Tetragonal Ca5Au4Ga from first principles

Ca5Au4Ga was modelled from Ca5Au4In (P4/mmm) by replacing In by Mg, then replacing Mg by Ga.

VASP relaxed the cell in r2SCAN, with PBE PAW potentials (Ca_sv, Ga_d, Au), a 450 eV cutoff, Gaussian smearing of 0.1 eV. That geometry also served for the hybrid HSE06 (VASP). A copy was also relaxed with PBEsol (VASP) and the machine-learned potential SevenNet-0.

Computing times, on virtual CPUs of a shared Intel Xeon server
Method | k-points | One run
r2SCAN (VASP) | 8×8×2 | not given
r2SCAN (GPAW) | 8×8×2 | 3.9 min on 8 CPUs
PBEsol (VASP) | 8×8×2 | not given
OFR2 (VASP) | 8×8×2 | not given
rSCAN (VASP) | 8×8×2 | not given
HSE06 (VASP) | 8×8×2 | not given
SevenNet-0 | n/a | under 1 s on 1 CPU
One run is the wall time to compute the 10-atom cell from scratch, at fixed geometry with those k-points, plus any analysis of its bands, orbitals and charges, which differs between methods. HSE06 (VASP) takes its exact exchange from every second k-point along each axis.

HSE06 tends to make a metal's bands too wide and its moments too large, so a GGA is often nearer to measurement. The density of states is a broadened average over interpolated bands, and can be 20% or more from the value at the Fermi level itself. The k-mesh alone can make changes of about 3% in the density of states, so its trend here is hardly resolved.

data_Ca5Au4Ga
_symmetry_space_group_name_H-M 'P4/mmm'
_symmetry_Int_Tables_number 123
_cell_length_a 3.631
_cell_length_b 3.631
_cell_length_c 17.984
_cell_angle_alpha 90
_cell_angle_beta 90
_cell_angle_gamma 90
loop_
_atom_site_label
_atom_site_fract_x
_atom_site_fract_y
_atom_site_fract_z
Ca1 0 0 0
Ca2 0 0 0.1984
Ca3 0 0 0.3974
Ga1 0.5 0.5 0.5
Au1 0.5 0.5 0.0993
Au2 0.5 0.5 0.2988

At 0 K, SevenNet-0 finds a vibration that is very soft or unstable.

Property | Method and value
Formation energy (eV/atom) | r2SCAN gives −0.750, PBEsol gives −0.683, SevenNet-0 gives −0.753
Volume per atom (Å³) | r2SCAN gives 23.72, PBEsol gives 22.94, SevenNet-0 gives 24.53
Bulk modulus (GPa) | SevenNet-0 gives 47
Density of states at E_F (states/eV per atom) | r2SCAN gives 0.64, HSE06 gives 0.46, PBEsol gives 0.66

It has no band gap in r2SCAN. It has none in HSE06 either.